Magnetic moments of CrFe2BAs (Cmcm)

The starting structure is that of Cr3CAs (Cmcm), with the Cr on one of its sites replaced by Fe, and C replaced by B.

VASP relaxed the atoms and the lattice in PBE, with PBE PAW potentials (B, Cr_pv, Fe_pv, As), a 520 eV cutoff, Gaussian smearing of 0.1 eV and 9×9×4 k-points along the computed cell's own vectors. The spins are collinear and spin–orbit coupling is left out, so no moment has an orbital part. An atom's moment is the part within a sphere round it, so the atoms' moments needn't add up to the cell's. In a test, such moments on V to Ni lay typically 0.2 to 0.4 μB from measured ordered moments. In a test, a search of spin orders like the one below ended with antiparallel spins for three in four known antiferromagnets, and with parallel ones for seven in eight ferromagnets.

Computing times, on virtual CPUs of a shared Intel Xeon server
Method | k-points | Work | Runs | Total CPU time
PBE (VASP) | 9×9×4 | 1 cell of 10 atoms, relaxed | 9 | 5.9 h
A total includes any relaxation, mostly from another method's geometry, and further runs for band edges, spin states, other properties or references, whose cells and meshes can differ.

The PBE formation energy is against the pure elements, each relaxed by the same method, and has no fitted corrections. In a test on known compounds, such values lay typically 0.05 eV per atom from measured enthalpies, and over 0.18 in one case of ten. It doesn't show whether the crystal is stable against other compounds.

Net spin moment of the 10-atom cell: PBE gives 11.56 μB
Formation energy: PBE gives −0.012 eV/atom
Volume: PBE gives 11.53 Å³ per atom

In PBE the state given has parallel spins, and no gap or one of under 0.1 eV. Its spins started with sizes of 3 μB on Cr and 3 μB on Fe. The crystal was first relaxed from a start with parallel spins, and two other patterns of signs were then tried at that geometry. The first state is the one given. The nearest other had antiparallel spins that cancel, and lay 46 meV per atom of Cr or Fe above it. An order that wasn't tried may lie lower. The relaxation kept the symmetry of the atoms and their starting spins. Any distortions of under 0.02 Å were then averaged out.

The crystal is orthorhombic (Cmcm). Its 10-atom cell in POSCAR format:
CrFe2BAs
1.0
1.5744 -4.6957 0
1.5744 4.6957 0
0 0 7.7953
B Cr Fe As
2 2 4 2
Direct
0 0 0
0 0 0.5
0.9393 0.0607 0.75
0.0607 0.9393 0.25
0.6341 0.3659 0.959
0.3659 0.6341 0.041
0.6341 0.3659 0.541
0.3659 0.6341 0.459
0.2391 0.7609 0.75
0.7609 0.2391 0.25

Spin moments in μB, in the same order of atoms:
PBE: −0.13 −0.13 2.05 2.05 1.97 1.97 1.97 1.97 −0.06 −0.06